Magnetic moments of Be9V6Mn6Cu8 (Fm-3m)

The starting structure is that of Be15Ta6Cu8 (Fm-3m), with the Be on one of its sites replaced by Mn, and Ta replaced by V.

VASP relaxed the atoms and the lattice in PBE, with PBE PAW potentials (Be, V_pv, Mn_pv, Cu), a 520 eV cutoff, Gaussian smearing of 0.1 eV and 4×4×4 k-points along the computed cell's own vectors. The spins are collinear and spin–orbit coupling is left out, so no moment has an orbital part. An atom's moment is the part within a sphere round it, so the atoms' moments needn't add up to the cell's. In a test, such moments on V to Ni lay typically 0.2 to 0.4 μB from measured ordered moments. In a test, a search of spin orders like the one below ended with antiparallel spins for three in four known antiferromagnets, and with parallel ones for seven in eight ferromagnets.

Computing times, on virtual CPUs of a shared server
Method | k-points | Work | Runs | Total CPU time
PBE (VASP) | 4×4×4 | 1 cell of 29 atoms, relaxed | 4 | 7 h
A total includes any relaxation, mostly from another method's geometry, and further runs for band edges, spin states, other properties or references, whose cells and meshes can differ.

The PBE formation energy is against the pure elements, each relaxed by the same method, and has no fitted corrections. In a test on known compounds, such values lay typically 0.05 eV per atom from measured enthalpies, and over 0.18 in one case of ten.

The crystal is cubic, Fm-3m (No. 225), with a = 11.014 Å. These and the sites are of the conventional cell, and the computed one has 29 atoms.

Element | Site | Position | Spin moment in PBE (μB)
Be | 4a | 0, 0, 0 | 0.02
Be | 32f | 0.1631, 0.1631, 0.3369 | −0.05
V | 24e | 0, 0, 0.3237 | −0.64
Mn | 24d | 0, 1/4, 1/4 | 2.77
Cu | 32f | 0.1203, 0.1203, 0.1203 | 0.08

Net spin moment of the 29-atom cell: PBE gives 12.63 μB
Formation energy: PBE gives 0.130 eV/atom
Volume: PBE gives 11.52 Å³ per atom

In PBE the state given has antiparallel spins that don't cancel, and no gap or one of under 0.1 eV. Its spins started with sizes of 2.5 μB on V and 4 μB on Mn. The crystal was first relaxed from a start with parallel spins, and two other patterns of signs were then tried at that geometry. The first state is the one given. The nearest other had antiparallel spins that don't cancel, with a net moment of 8.52 μB for this cell, and lay 33 meV per atom of Mn or V above it. An order that wasn't tried may lie lower. The relaxation kept the symmetry of the atoms and their starting spins. Any distortions of under 0.02 Å were then averaged out.

As the formation energy is positive, the crystal is unstable against its elements in this method.